Monoclinic NbW3Cr2N6 from first principles

This crystal was derived from NbW3Mo2N6 (Cm; itself made from MoN by substitution) by replacing Mo by Cr.

Method
VASP relaxed the cell in PBE, with PBE PAW potentials (N, Cr_pv, Nb_sv, W_sv), a 520 eV cutoff, Gaussian smearing of 0.1 eV. That geometry also served for r2SCAN (VASP). A copy was also relaxed with the machine-learned potential MACE-MPA-0.

Computing times, on virtual CPUs of a shared server
Method | k-points | One run
PBE (VASP) | 10×10×4 | 5 min on 16 CPUs
r2SCAN (VASP) | 10×10×4 | 8.2 min on 16 CPUs
MACE-MPA-0 | n/a | 1 s on 1 CPU
One run is the wall time to compute the 12-atom cell from scratch, at fixed geometry with those k-points, plus any analysis of its bands, orbitals and charges, which differs between methods.

The density of states is a broadened average over interpolated bands, and can be 20% or more from the value at the Fermi level itself. The spins were started parallel, and another order may lie lower.

Structure
The crystal is monoclinic (Cm). Its primitive cell in POSCAR format:
NbW3Cr2N6
1.0
-2.8548 0 0
1.4274 2.5997 -5.5069
0 -7.4337 -0.1064
N Nb Cr W
6 1 2 3
Direct
0.5267 0.0535 0.805
0.8056 0.6112 0.854
0.8572 0.7145 0.4856
0.1463 0.2925 0.5189
0.1865 0.3729 0.14
0.4757 0.9514 0.193
0.8306 0.6611 0.1754
0.342 0.6841 0.6804
0.665 0.33 0.3323
0.9954 0.9908 0.9922
0.167 0.3341 0.8225
0.502 0.0039 0.5008

Properties
Property | PBE | MACE-MPA-0 | r2SCAN
Formation energy (eV/atom) | −0.427 | −0.431 | n/a
Spin moment per atom (μB) | 0.19 | n/a | 0.33
Volume per atom (Å³) | 9.80 | 9.65 | n/a
Bulk modulus (GPa) | n/a | 404 | n/a
Density of states within 0.4 eV of E_F (states/eV per atom) | 0.50 | n/a | 0.36

It has no band gap in PBE, and the states at the Fermi level are mainly Cr d and W d. Local-orbital PBE in the program SIESTA disagrees on the formation energy, giving −0.620 eV/atom.

Stability
At 0 K, MACE-MPA-0 finds no imaginary vibration in a supercell of 24 atoms.